Relaxed structures: MgIn2Se4

Biaxial strain was applied to MgIn2Se4 in the (110) plane. Positive strain is tensile. Indices refer to the conventional cell of the ordered crystal (I-42m). The atoms and the rest of the lattice relaxed, so that the only stress is the imposed one.

MgIn2Se4 (I-42m), relaxed in HISS (our DFT code):
{"group": "I-42m", "cell": {"a": 5.782, "c": 11.886}, "sites": [["In", "4d", 0, 0.5, 0.25], ["Mg", "2a", 0, 0, 0], ["Se", "8i", 0.2349, 0.2349, 0.3825]]}

MgIn2Se4 (I-42m), relaxed in WC (SIESTA):
{"group": "I-42m", "cell": {"a": 5.786, "c": 11.586}, "sites": [["In", "4d", 0, 0.5, 0.25], ["Mg", "2a", 0, 0, 0], ["Se", "8i", 0.2215, 0.2215, 0.3904]]}

MgIn2Se4 (I-42m), -0.8% biaxial strain in the (110) plane, relaxed in HSE06 (our DFT code):
{"group": "Fmm2", "cell": {"a": 8.166, "b": 8.259, "c": 11.845}, "sites": [["In", "8b", 0.25, 0.25, 0.2505], ["Mg", "4a", 0, 0, 0.0007], ["Se", "8c", 0, 0.2341, 0.6154], ["Se", "8d", 0.2334, 0, 0.3838]]}

MgIn2Se4 (I-42m), -0.8% biaxial strain in the (110) plane, relaxed in PBEsol (our DFT code):
{"group": "Fmm2", "cell": {"a": 8.091, "b": 8.189, "c": 11.573}, "sites": [["In", "8b", 0.25, 0.25, 0.2495], ["Mg", "4a", 0, 0, 0.9991], ["Se", "8c", 0, 0.2257, 0.3891], ["Se", "8d", 0.2251, 0, 0.6118]]}

MgIn2Se4 (I-42m), -0.8% biaxial strain in the (110) plane, relaxed in r2SCAN (our DFT code):
{"group": "Fmm2", "cell": {"a": 8.158, "b": 8.256, "c": 11.796}, "sites": [["In", "8b", 0.25, 0.25, 0.2495], ["Mg", "4a", 0, 0, 0.9992], ["Se", "8c", 0, 0.233, 0.3857], ["Se", "8d", 0.2323, 0, 0.6152]]}

MgIn2Se4 (I-42m), -0.8% biaxial strain in the (110) plane, relaxed in HISS (our DFT code):
{"group": "Fmm2", "cell": {"a": 8.111, "b": 8.204, "c": 11.789}, "sites": [["In", "8b", 0.25, 0.25, 0.2505], ["Mg", "4a", 0, 0, 0.0008], ["Se", "8c", 0, 0.2338, 0.616], ["Se", "8d", 0.2332, 0, 0.3831]]}

MgIn2Se4 (I-42m), -0.8% biaxial strain in the (110) plane, relaxed in WC (SIESTA):
{"group": "Fmm2", "cell": {"a": 8.117, "b": 8.221, "c": 11.493}, "sites": [["In", "8b", 0.25, 0.25, 0.2495], ["Mg", "4a", 0, 0, 0.999], ["Se", "8c", 0, 0.2209, 0.3919], ["Se", "8d", 0.2203, 0, 0.6092]]}

MgIn2Se4 (I-42m), +0.8% biaxial strain in the (110) plane, relaxed in HSE06 (our DFT code):
{"group": "Fmm2", "cell": {"a": 8.206, "b": 8.298, "c": 12.036}, "sites": [["In", "8b", 0.25, 0.25, 0.2505], ["Mg", "4a", 0, 0, 0.0006], ["Se", "8c", 0, 0.237, 0.6174], ["Se", "8d", 0.2363, 0, 0.3818]]}

MgIn2Se4 (I-42m), +0.8% biaxial strain in the (110) plane, relaxed in PBEsol (our DFT code):
{"group": "Fmm2", "cell": {"a": 8.127, "b": 8.222, "c": 11.76}, "sites": [["In", "8b", 0.25, 0.25, 0.2505], ["Mg", "4a", 0, 0, 0.0008], ["Se", "8c", 0, 0.2283, 0.6128], ["Se", "8d", 0.2276, 0, 0.3863]]}

MgIn2Se4 (I-42m), +0.8% biaxial strain in the (110) plane, relaxed in r2SCAN (our DFT code):
{"group": "Fmm2", "cell": {"a": 8.197, "b": 8.29, "c": 11.986}, "sites": [["In", "8b", 0.25, 0.25, 0.2495], ["Mg", "4a", 0, 0, 0.9994], ["Se", "8c", 0, 0.2356, 0.3838], ["Se", "8d", 0.2349, 0, 0.617]]}

MgIn2Se4 (I-42m), +0.8% biaxial strain in the (110) plane, relaxed in HISS (our DFT code):
{"group": "Fmm2", "cell": {"a": 8.152, "b": 8.242, "c": 11.979}, "sites": [["In", "8b", 0.25, 0.25, 0.2505], ["Mg", "4a", 0, 0, 0.0006], ["Se", "8c", 0, 0.2367, 0.6181], ["Se", "8d", 0.2361, 0, 0.3812]]}

MgIn2Se4 (I-42m), +0.8% biaxial strain in the (110) plane, relaxed in WC (SIESTA):
{"group": "Fmm2", "cell": {"a": 8.147, "b": 8.248, "c": 11.678}, "sites": [["In", "8b", 0.25, 0.25, 0.2495], ["Mg", "4a", 0, 0, 0.9992], ["Se", "8c", 0, 0.223, 0.39], ["Se", "8d", 0.2222, 0, 0.6109]]}

MgIn2Se4 (I-42m), +1.6% biaxial strain in the (110) plane, relaxed in HSE06 (our DFT code):
{"group": "Fmm2", "cell": {"a": 8.183, "b": 8.364, "c": 12.131}, "sites": [["In", "8b", 0.25, 0.25, 0.2491], ["Mg", "4a", 0, 0, 0.9989], ["Se", "8c", 0, 0.2389, 0.382], ["Se", "8d", 0.2374, 0, 0.6195]]}

MgIn2Se4 (I-42m), +1.6% biaxial strain in the (110) plane, relaxed in PBEsol (our DFT code):
{"group": "Fmm2", "cell": {"a": 8.101, "b": 8.287, "c": 11.853}, "sites": [["In", "8b", 0.25, 0.25, 0.2491], ["Mg", "4a", 0, 0, 0.9986], ["Se", "8c", 0, 0.2301, 0.3866], ["Se", "8d", 0.2287, 0, 0.6151]]}

MgIn2Se4 (I-42m), +1.6% biaxial strain in the (110) plane, relaxed in r2SCAN (our DFT code):
{"group": "Fmm2", "cell": {"a": 8.171, "b": 8.356, "c": 12.081}, "sites": [["In", "8b", 0.25, 0.25, 0.2491], ["Mg", "4a", 0, 0, 0.9988], ["Se", "8c", 0, 0.2374, 0.3833], ["Se", "8d", 0.236, 0, 0.6183]]}

MgIn2Se4 (I-42m), +1.6% biaxial strain in the (110) plane, relaxed in HISS (our DFT code):
{"group": "Fmm2", "cell": {"a": 8.129, "b": 8.307, "c": 12.074}, "sites": [["In", "8b", 0.25, 0.25, 0.2491], ["Mg", "4a", 0, 0, 0.9988], ["Se", "8c", 0, 0.2386, 0.3813], ["Se", "8d", 0.2374, 0, 0.6202]]}

MgIn2Se4 (I-42m), +1.6% biaxial strain in the (110) plane, relaxed in WC (SIESTA):
{"group": "Fmm2", "cell": {"a": 8.115, "b": 8.314, "c": 11.771}, "sites": [["In", "8b", 0.25, 0.25, 0.251], ["Mg", "4a", 0, 0, 0.0017], ["Se", "8c", 0, 0.2245, 0.6105], ["Se", "8d", 0.223, 0, 0.3877]]}

MgIn2Se4 (I-42m), +1.6% biaxial strain in the (110) plane, other dimensions held, relaxed in HSE06 (our DFT code):
{"group": "Fmm2", "cell": {"a": 8.232, "b": 8.364, "c": 12.131}, "sites": [["In", "8b", 0.25, 0.25, 0.2493], ["Mg", "4a", 0, 0, 0.9992], ["Se", "8c", 0, 0.2394, 0.3815], ["Se", "8d", 0.2383, 0, 0.6196]]}

MgIn2Se4 (I-42m), +1.6% biaxial strain in the (110) plane, other dimensions held, relaxed in PBEsol (our DFT code):
{"group": "Fmm2", "cell": {"a": 8.157, "b": 8.287, "c": 11.853}, "sites": [["In", "8b", 0.25, 0.25, 0.2493], ["Mg", "4a", 0, 0, 0.999], ["Se", "8c", 0, 0.2308, 0.386], ["Se", "8d", 0.2297, 0, 0.6151]]}

MgIn2Se4 (I-42m), +1.6% biaxial strain in the (110) plane, other dimensions held, relaxed in r2SCAN (our DFT code):
{"group": "Fmm2", "cell": {"a": 8.224, "b": 8.356, "c": 12.081}, "sites": [["In", "8b", 0.25, 0.25, 0.2493], ["Mg", "4a", 0, 0, 0.9992], ["Se", "8c", 0, 0.2379, 0.3827], ["Se", "8d", 0.2369, 0, 0.6183]]}

MgIn2Se4 (I-42m), +1.6% biaxial strain in the (110) plane, other dimensions held, relaxed in HISS (our DFT code):
{"group": "Fmm2", "cell": {"a": 8.177, "b": 8.307, "c": 12.074}, "sites": [["In", "8b", 0.25, 0.25, 0.2493], ["Mg", "4a", 0, 0, 0.9991], ["Se", "8c", 0, 0.2392, 0.3808], ["Se", "8d", 0.2382, 0, 0.6203]]}

MgIn2Se4 (I-42m), +1.6% biaxial strain in the (110) plane, other dimensions held, relaxed in WC (SIESTA):
{"group": "Fmm2", "cell": {"a": 8.183, "b": 8.314, "c": 11.771}, "sites": [["In", "8b", 0.25, 0.25, 0.2507], ["Mg", "4a", 0, 0, 0.001], ["Se", "8c", 0, 0.2252, 0.6112], ["Se", "8d", 0.2241, 0, 0.3877]]}
